Relaxed structures: TiV2SnS8

In TiV2SnS8, every Ti atom was replaced by Hf, W or Pt. Each began in the structure of TiV2SnS8, and the atoms and the lattice relaxed within its symmetry.

TiV2SnS8 (P2/m), spin-polarized, relaxed in BEEF-vdW (VASP) (doubtful: it relaxed to a cell whose proportions differ from the given one's by over 8%):
{"group": "P2/m", "cell": {"a": 6.085, "b": 3.42, "c": 12.379, "beta": 90.13}, "sites": [["S", "2m", 0.3392, 0, 0.6108], ["S", "2m", 0.3506, 0, 0.1148], ["S", "2n", 0.1697, 0.5, 0.3873], ["S", "2n", 0.1928, 0.5, 0.8803], ["Sn", "1a", 0, 0, 0], ["Ti", "1c", 0, 0, 0.5], ["V", "1e", 0.5, 0.5, 0], ["V", "1h", 0.5, 0.5, 0.5]]}

TiV2SnS8 (P2/m), spin-polarized, relaxed in HSE06+D3(BJ) (our DFT code):
{"group": "P2/m", "cell": {"a": 5.902, "b": 3.411, "c": 11.039, "beta": 90.06}, "sites": [["S", "2m", 0.3359, 0, 0.3783], ["S", "2m", 0.3549, 0, 0.8731], ["S", "2n", 0.1735, 0.5, 0.6239], ["S", "2n", 0.1813, 0.5, 0.1326], ["Sn", "1a", 0, 0, 0], ["Ti", "1c", 0, 0, 0.5], ["V", "1e", 0.5, 0.5, 0], ["V", "1h", 0.5, 0.5, 0.5]]}

HfV2SnS8 (P2/m), spin-polarized, relaxed in BEEF-vdW (VASP) (doubtful: it relaxed to a cell whose proportions differ from the given one's by over 8%):
{"group": "P2/m", "cell": {"a": 6.179, "b": 3.488, "c": 12.381, "beta": 90.31}, "sites": [["Hf", "1c", 0, 0, 0.5], ["S", "2m", 0.3491, 0, 0.6119], ["S", "2m", 0.3519, 0, 0.113], ["S", "2n", 0.1788, 0.5, 0.3828], ["S", "2n", 0.1922, 0.5, 0.8824], ["Sn", "1a", 0, 0, 0], ["V", "1e", 0.5, 0.5, 0], ["V", "1h", 0.5, 0.5, 0.5]]}

HfV2SnS8 (P2/m), spin-polarized, relaxed in r2SCAN+D3(BJ) (our DFT code):
{"group": "P2/m", "cell": {"a": 6.119, "b": 3.467, "c": 11.415, "beta": 90.16}, "sites": [["Hf", "1c", 0, 0, 0.5], ["S", "2m", 0.3477, 0, 0.3794], ["S", "2m", 0.3491, 0, 0.878], ["S", "2n", 0.1804, 0.5, 0.6265], ["S", "2n", 0.185, 0.5, 0.1255], ["Sn", "1a", 0, 0, 0], ["V", "1e", 0.5, 0.5, 0], ["V", "1h", 0.5, 0.5, 0.5]]}

WV2SnS8 (P2/m), spin-polarized, unstable to distortion according to a learned potential, relaxed in BEEF-vdW (VASP) (doubtful: it relaxed to a cell whose proportions differ from the given one's by over 8%):
{"group": "P2/m", "cell": {"a": 6.01, "b": 3.388, "c": 12.458, "beta": 90.46}, "sites": [["S", "2m", 0.3335, 0, 0.6126], ["S", "2m", 0.3516, 0, 0.1151], ["S", "2n", 0.1677, 0.5, 0.384], ["S", "2n", 0.1899, 0.5, 0.8795], ["Sn", "1a", 0, 0, 0], ["V", "1e", 0.5, 0.5, 0], ["V", "1h", 0.5, 0.5, 0.5], ["W", "1c", 0, 0, 0.5]]}

WV2SnS8 (P2/m), spin-polarized, unstable to distortion according to a learned potential, relaxed in r2SCAN+D3(BJ) (our DFT code) (doubtful):
{"group": "P2/m", "cell": {"a": 5.976, "b": 3.37, "c": 11.45, "beta": 90.14}, "sites": [["S", "2m", 0.3296, 0, 0.6214], ["S", "2m", 0.349, 0, 0.1244], ["S", "2n", 0.1667, 0.5, 0.3748], ["S", "2n", 0.1839, 0.5, 0.8712], ["Sn", "1a", 0, 0, 0], ["V", "1e", 0.5, 0.5, 0], ["V", "1h", 0.5, 0.5, 0.5], ["W", "1c", 0, 0, 0.5]]}

PtV2SnS8 (P2/m), spin-polarized, relaxed in BEEF-vdW (VASP) (doubtful: it relaxed to a cell whose proportions differ from the given one's by over 8%):
{"group": "P2/m", "cell": {"a": 6.185, "b": 3.466, "c": 12.134, "beta": 90.15}, "sites": [["Pt", "1c", 0, 0, 0.5], ["S", "2m", 0.3327, 0, 0.6083], ["S", "2m", 0.3509, 0, 0.1159], ["S", "2n", 0.1705, 0.5, 0.3922], ["S", "2n", 0.1935, 0.5, 0.8801], ["Sn", "1a", 0, 0, 0], ["V", "1e", 0.5, 0.5, 0], ["V", "1h", 0.5, 0.5, 0.5]]}

PtV2SnS8 (P2/m), spin-polarized, relaxed in r2SCAN+D3(BJ) (our DFT code):
{"group": "P2/m", "cell": {"a": 6.13, "b": 3.454, "c": 10.928, "beta": 90.33}, "sites": [["Pt", "1c", 0, 0, 0.5], ["S", "2m", 0.3306, 0, 0.382], ["S", "2m", 0.3482, 0, 0.8718], ["S", "2n", 0.1696, 0.5, 0.6177], ["S", "2n", 0.1863, 0.5, 0.13], ["Sn", "1a", 0, 0, 0], ["V", "1e", 0.5, 0.5, 0], ["V", "1h", 0.5, 0.5, 0.5]]}

PtV2SnS8 (P2/m), spin-polarized, relaxed in HSE06+D3(BJ) (our DFT code):
{"group": "P2/m", "cell": {"a": 6.04, "b": 3.414, "c": 10.679, "beta": 90.58}, "sites": [["Pt", "1c", 0, 0, 0.5], ["S", "2m", 0.3296, 0, 0.3789], ["S", "2m", 0.3481, 0, 0.8684], ["S", "2n", 0.1702, 0.5, 0.6216], ["S", "2n", 0.1853, 0.5, 0.133], ["Sn", "1a", 0, 0, 0], ["V", "1e", 0.5, 0.5, 0], ["V", "1h", 0.5, 0.5, 0.5]]}

HfV2SnS8 (P2/m), held on the lattice of TiV2SnS8, spin-polarized, relaxed in rVV10 (our DFT code):
{"group": "P2/m", "cell": {"a": 6.131, "b": 3.442, "c": 11.311, "beta": 90.04}, "sites": [["Hf", "1c", 0, 0, 0.5], ["S", "2m", 0.3481, 0, 0.6246], ["S", "2m", 0.3511, 0, 0.1255], ["S", "2n", 0.1815, 0.5, 0.3692], ["S", "2n", 0.1958, 0.5, 0.8689], ["Sn", "1a", 0, 0, 0], ["V", "1e", 0.5, 0.5, 0], ["V", "1h", 0.5, 0.5, 0.5]]}

HfV2SnS8 (P2/m), held on the lattice of TiV2SnS8, spin-polarized, relaxed in BEEF-vdW (VASP) (doubtful: it relaxed to a cell whose proportions differ from the given one's by over 8%):
{"group": "P2/m", "cell": {"a": 6.085, "b": 3.42, "c": 12.377, "beta": 90.06}, "sites": [["Hf", "1c", 0, 0, 0.5], ["S", "2m", 0.3479, 0, 0.6138], ["S", "2m", 0.3503, 0, 0.1147], ["S", "2n", 0.1806, 0.5, 0.3806], ["S", "2n", 0.1931, 0.5, 0.8803], ["Sn", "1a", 0, 0, 0], ["V", "1e", 0.5, 0.5, 0], ["V", "1h", 0.5, 0.5, 0.5]]}

HfV2SnS8 (P2/m), held on the lattice of TiV2SnS8, spin-polarized, relaxed in r2SCAN+D3(BJ) (our DFT code):
{"group": "P2/m", "cell": {"a": 6.024, "b": 3.402, "c": 11.36, "beta": 90.37}, "sites": [["Hf", "1c", 0, 0, 0.5], ["S", "2m", 0.3468, 0, 0.3769], ["S", "2m", 0.348, 0, 0.8758], ["S", "2n", 0.1818, 0.5, 0.6291], ["S", "2n", 0.1862, 0.5, 0.1281], ["Sn", "1a", 0, 0, 0], ["V", "1e", 0.5, 0.5, 0], ["V", "1h", 0.5, 0.5, 0.5]]}

HfV2SnS8 (P2/m), held on the lattice of TiV2SnS8, spin-polarized, relaxed in HSE06+D3(BJ) (our DFT code):
{"group": "P2/m", "cell": {"a": 5.903, "b": 3.41, "c": 11.04, "beta": 90.06}, "sites": [["Hf", "1c", 0, 0, 0.5], ["S", "2m", 0.3492, 0, 0.3744], ["S", "2m", 0.3551, 0, 0.8737], ["S", "2n", 0.1813, 0.5, 0.1325], ["S", "2n", 0.1848, 0.5, 0.6325], ["Sn", "1a", 0, 0, 0], ["V", "1e", 0.5, 0.5, 0], ["V", "1h", 0.5, 0.5, 0.5]]}
